Relaxed structures: ZrSi2

Biaxial strain was applied to ZrSi2 in the (001) plane. Positive strain is tensile. The atoms and the rest of the lattice relaxed, so that the only stress is the imposed one.

ZrSi2 (Cmcm), +1.2% biaxial strain in the (001) plane, relaxed in PBE:
{"group": "Cmcm", "cell": {"a": 3.75, "b": 14.977, "c": 3.654}, "sites": [["Si", "4c", 0, 0.2507, 0.25], ["Si", "4c", 0, 0.4471, 0.75], ["Zr", "4c", 0, 0.1058, 0.75]]}

ZrSi2 (Cmcm), +2.4% biaxial strain in the (001) plane, relaxed in PBE:
{"group": "Cmcm", "cell": {"a": 3.794, "b": 15.154, "c": 3.631}, "sites": [["Si", "4c", 0, 0.251, 0.75], ["Si", "4c", 0, 0.4472, 0.25], ["Zr", "4c", 0, 0.1062, 0.25]]}

ZrSi2 (Cmcm), +3.6% biaxial strain in the (001) plane, relaxed in PBE:
{"group": "Cmcm", "cell": {"a": 3.838, "b": 15.332, "c": 3.608}, "sites": [["Si", "4c", 0, 0.2514, 0.25], ["Si", "4c", 0, 0.4474, 0.75], ["Zr", "4c", 0, 0.1067, 0.75]]}

ZrSi2 (Cmcm), +3.6% biaxial strain in the (001) plane, other dimensions held, relaxed in PBE:
{"group": "Cmcm", "cell": {"a": 3.838, "b": 15.332, "c": 3.678}, "sites": [["Si", "4c", 0, 0.2509, 0.25], ["Si", "4c", 0, 0.4477, 0.75], ["Zr", "4c", 0, 0.1066, 0.75]]}
